Relaxed structures: CsAgTe

In CsAgTe, every Cs atom was replaced by Na, K or Rb. Each began in the structure of CsAgTe, and the atoms and the lattice relaxed within its symmetry.

CsAgTe (P63/mmc), relaxed in HSE06 (VASP):
{"group": "P6_3/mmc", "cell": {"a": 4.854, "c": 11.262}, "sites": [["Ag", "2c", "1/3", "2/3", 0.25], ["Cs", "2a", 0, 0, 0], ["Te", "2d", "1/3", "2/3", 0.75]]}

CsAgTe (P63/mmc), relaxed in r2SCAN (VASP):
{"group": "P6_3/mmc", "cell": {"a": 4.839, "c": 11.194}, "sites": [["Ag", "2c", "1/3", "2/3", 0.25], ["Cs", "2a", 0, 0, 0], ["Te", "2d", "1/3", "2/3", 0.75]]}

CsAgTe (P63/mmc), relaxed in LAK (VASP):
{"group": "P6_3/mmc", "cell": {"a": 4.967, "c": 11.212}, "sites": [["Ag", "2c", "1/3", "2/3", 0.25], ["Cs", "2a", 0, 0, 0], ["Te", "2d", "1/3", "2/3", 0.75]]}

NaAgTe (P63/mmc), unstable to distortion according to a learned potential, relaxed in HSE06 (VASP):
{"group": "P6_3/mmc", "cell": {"a": 4.759, "c": 8.199}, "sites": [["Ag", "2c", "1/3", "2/3", 0.25], ["Na", "2a", 0, 0, 0], ["Te", "2d", "1/3", "2/3", 0.75]]}

NaAgTe (P63/mmc), unstable to distortion according to a learned potential, relaxed in PBEsol (VASP):
{"group": "P6_3/mmc", "cell": {"a": 4.698, "c": 8.014}, "sites": [["Ag", "2c", "1/3", "2/3", 0.25], ["Na", "2a", 0, 0, 0], ["Te", "2d", "1/3", "2/3", 0.75]]}

NaAgTe (P63/mmc), unstable to distortion according to a learned potential, relaxed in r2SCAN (VASP):
{"group": "P6_3/mmc", "cell": {"a": 4.749, "c": 8.075}, "sites": [["Ag", "2c", "1/3", "2/3", 0.25], ["Na", "2a", 0, 0, 0], ["Te", "2d", "1/3", "2/3", 0.75]]}

NaAgTe (P63/mmc), unstable to distortion according to a learned potential, relaxed in LAK (VASP):
{"group": "P6_3/mmc", "cell": {"a": 4.861, "c": 8.296}, "sites": [["Ag", "2c", "1/3", "2/3", 0.25], ["Na", "2a", 0, 0, 0], ["Te", "2d", "1/3", "2/3", 0.75]]}

KAgTe (P63/mmc), relaxed in HSE06 (VASP):
{"group": "P6_3/mmc", "cell": {"a": 4.802, "c": 9.795}, "sites": [["Ag", "2c", "1/3", "2/3", 0.25], ["K", "2a", 0, 0, 0], ["Te", "2d", "1/3", "2/3", 0.75]]}

KAgTe (P63/mmc), relaxed in r2SCAN (VASP):
{"group": "P6_3/mmc", "cell": {"a": 4.792, "c": 9.595}, "sites": [["Ag", "2c", "1/3", "2/3", 0.25], ["K", "2a", 0, 0, 0], ["Te", "2d", "1/3", "2/3", 0.75]]}

KAgTe (P63/mmc), relaxed in LAK (VASP):
{"group": "P6_3/mmc", "cell": {"a": 4.904, "c": 9.604}, "sites": [["Ag", "2c", "1/3", "2/3", 0.25], ["K", "2a", 0, 0, 0], ["Te", "2d", "1/3", "2/3", 0.75]]}

RbAgTe (P63/mmc), relaxed in PBEsol (VASP):
{"group": "P6_3/mmc", "cell": {"a": 4.741, "c": 10.267}, "sites": [["Ag", "2c", "1/3", "2/3", 0.25], ["Rb", "2a", 0, 0, 0], ["Te", "2d", "1/3", "2/3", 0.75]]}

RbAgTe (P63/mmc), relaxed in r2SCAN (VASP):
{"group": "P6_3/mmc", "cell": {"a": 4.816, "c": 10.32}, "sites": [["Ag", "2c", "1/3", "2/3", 0.25], ["Rb", "2a", 0, 0, 0], ["Te", "2d", "1/3", "2/3", 0.75]]}

RbAgTe (P63/mmc), relaxed in LAK (VASP):
{"group": "P6_3/mmc", "cell": {"a": 4.934, "c": 10.296}, "sites": [["Ag", "2c", "1/3", "2/3", 0.25], ["Rb", "2a", 0, 0, 0], ["Te", "2d", "1/3", "2/3", 0.75]]}

RbAgTe (P63/mmc), held on the lattice of CsAgTe, relaxed in HSE06 (VASP):
{"group": "P6_3/mmc", "cell": {"a": 4.854, "c": 11.262}, "sites": [["Ag", "2c", "1/3", "2/3", 0.25], ["Rb", "2a", 0, 0, 0], ["Te", "2d", "1/3", "2/3", 0.75]]}

RbAgTe (P63/mmc), held on the lattice of CsAgTe, relaxed in PBEsol (VASP):
{"group": "P6_3/mmc", "cell": {"a": 4.76, "c": 11.027}, "sites": [["Ag", "2c", "1/3", "2/3", 0.25], ["Rb", "2a", 0, 0, 0], ["Te", "2d", "1/3", "2/3", 0.75]]}

RbAgTe (P63/mmc), held on the lattice of CsAgTe, relaxed in r2SCAN (VASP):
{"group": "P6_3/mmc", "cell": {"a": 4.839, "c": 11.194}, "sites": [["Ag", "2c", "1/3", "2/3", 0.25], ["Rb", "2a", 0, 0, 0], ["Te", "2d", "1/3", "2/3", 0.75]]}

RbAgTe (P63/mmc), held on the lattice of CsAgTe, relaxed in LAK (VASP):
{"group": "P6_3/mmc", "cell": {"a": 4.967, "c": 11.212}, "sites": [["Ag", "2c", "1/3", "2/3", 0.25], ["Rb", "2a", 0, 0, 0], ["Te", "2d", "1/3", "2/3", 0.75]]}
